Computed properties of CaRhCoP2 (I-4m2)

The starting structure is a calculated one from the Open Quantum Materials Database.

The geometry is from PBEsol (VASP, 450 eV cutoff) under symmetry constraints. Single-point runs followed with r2SCAN (GPAW). Values from the machine-learned potential PET-OMat-S follow a separate relaxation.

Computing times, on virtual CPUs of a shared Intel Xeon server
Method | k-points | One run
PBEsol (VASP) | 11×11×11 | not given
r2SCAN (GPAW) | 11×11×11 | 9.3 min on 8 CPUs
PET-OMat-S | n/a | under 1 s on 1 CPU
PBEsol+DMFT (w2dynamics) | 10×10×10 | not given
One run is the wall time to compute the 5-atom cell from scratch, at fixed geometry with those k-points, plus any analysis of its bands, orbitals and charges, which differs between methods. DMFT's k-points and times are for primitive cells, which can have fewer atoms, and one run covers its bands and all the iterations of its loop.

The formation energy's elemental references include orthorhombic P. The density of states is a broadened average over interpolated bands, and can be 20% or more from the value at the Fermi level itself. Bulk CaRhCoP2 was computed with parallel spins. At its relaxed geometry under PBEsol, the lower of two antiparallel starts ends within 15 meV per magnetic atom, so the true order is left open. The k-mesh alone can make changes of about 3% in the density of states, so its trend here is hardly resolved.

Formation energy (eV/atom): PBEsol gives −0.957, PET-OMat-S gives −0.888
Spin moment per atom (μB): PBEsol gives 0.11, r2SCAN gives 0.21
Volume per atom (Å³): PBEsol gives 14.48, PET-OMat-S gives 15.07
Bulk modulus (GPa): PBEsol gives 130, PET-OMat-S gives 112
Density of states at E_F (states/eV per atom): PBEsol gives 0.63, r2SCAN gives 0.45
Shear modulus (GPa): PBEsol gives 79, PET-OMat-S gives 65
Debye temperature from elasticity (K): PBEsol gives 490, PET-OMat-S gives 448

It has no band gap in PBEsol, and the states at the Fermi level are mainly Co d and Rh d. Dynamical mean-field theory (PBEsol+DMFT in w2dynamics; U = 7.3 eV and J = 0.88 eV on Co d; U = 4.5 eV and J = 0.67 eV on Rh d; a static U of 2 eV on P p) describes the paramagnet at 600 K. Such results depend on U and J, and some true Mott insulators stay metals. The paramagnet is a Fermi liquid. It has a mass enhancement of 1.5 and no large unscreened d moment.

At 0 K, PBEsol finds no imaginary vibration at the zone centre.

{"space_group": "I-4m2 (No. 119)", "abc_angstrom": [3.894, 3.894, 9.549], "angles": [90, 90, 90], "sites": [["P", "4e", 0, 0, 0.3792], ["Ca", "2a", 0, 0, 0], ["Co", "2c", 0, 0.5, 0.25], ["Rh", "2d", 0.5, 0, 0.25]]}